Co2PbF10 (C2)

The starting structure is that of CaCr2F10 (C2), with Cr replaced by Co, and Ca replaced by Pb.

Method
VASP relaxed the atoms and the lattice in PBE+U, with PBE PAW potentials (F, Co, Pb_d), a 520 eV cutoff, Gaussian smearing of 0.05 eV, U = 3.32 eV on Co d and 5×5×3 k-points along the computed cell's own vectors. r2SCAN was run once at that geometry, with no U, from the same starting spins. The spins are collinear and spin–orbit coupling is left out, so no moment has an orbital part. An atom's moment is the part within a sphere round it, so the atoms' moments needn't add up to the cell's. In a test, such moments on V to Ni lay typically 0.2 to 0.4 μB from measured ordered moments. In a test, a search of spin orders like the one below ended with antiparallel spins for three in four known antiferromagnets, and with parallel ones for seven in eight ferromagnets.

Computing times, on virtual CPUs of a shared Intel Xeon server
Method | k-points | Work | Runs | Total CPU time
PBE+U (VASP) | 5×5×3 | 1 cell of 13 atoms, relaxed | 31 | 50 h
r2SCAN (VASP) | 5×5×3 | 1 cell of 13 atoms, fixed geometry | 1 | 88 min
A total includes any relaxation, mostly from another method's geometry, and further runs for band edges, spin states, other properties or references, whose cells and meshes can differ.

The PBE+U formation energy is against the pure elements, each relaxed by the same method but with no U on Co. It includes the fitted corrections of Wang et al. (2021) that the Materials Project uses: −0.462 eV for each F and −1.638 eV for each Co. In a test on known compounds, such values lay typically 0.05 eV per atom from measured enthalpies, and over 0.18 in one case of ten. It doesn't show whether the crystal is stable against other compounds.

Results
Net spin moment of the 13-atom cell: PBE+U gives 0.00 μB, r2SCAN gives 0.00 μB
Formation energy: PBE+U gives −2.162 eV/atom
Volume: PBE+U gives 14.91 Å³ per atom

In PBE+U the state given has antiparallel spins that cancel, and a gap at the computed k-points. Its spins started with sizes of 4 μB on Co. The crystal was first relaxed from a start with parallel spins, and two other patterns of signs were then tried at that geometry. The lower lay 46 meV per atom of Co below the first state, so it was relaxed in its turn and is the one given. The first had parallel spins, with a net moment of 8.00 μB for this cell. An order that wasn't tried may lie lower. The same was done from low starting moments on Co, which ended 97 meV per atom higher, with up to 1.9 μB on Co. The relaxation kept the symmetry of the atoms and their starting spins. Any distortions of under 0.02 Å were then averaged out.

Structure
The crystal is monoclinic (C2). Its 13-atom cell in JSON:
{"lattice_angstrom": [[4.386, -3.2343, -0.0631], [4.386, 3.2343, -0.0631], [-3.2313, 0.0, 6.8791]], "species": ["F", "F", "F", "F", "F", "F", "F", "F", "F", "F", "Co", "Co", "Pb"], "fractional": [[0.2584, 0.224, 0.3748], [0.776, 0.7416, 0.6252], [0.7342, 0.8036, 0.1258], [0.1964, 0.2658, 0.8742], [0.9508, 0.0492, 0.5], [0.0739, 0.9261, 0.0], [0.6821, 0.2793, 0.8033], [0.7207, 0.3179, 0.1967], [0.3197, 0.7087, 0.7517], [0.2913, 0.6803, 0.2483], [0.9777, 0.9781, 0.7364], [0.0219, 0.0223, 0.2636], [0.4549, 0.5451, 0.0]]}

Spin moments in μB, in the same order of atoms:
PBE+U: −0.34 0.34 −0.04 0.04 0.00 0.00 0.04 −0.04 0.08 −0.08 3.19 −3.19 0.00
r2SCAN: −0.38 0.38 −0.04 0.04 0.00 0.00 0.04 −0.04 0.09 −0.09 3.14 −3.14 0.00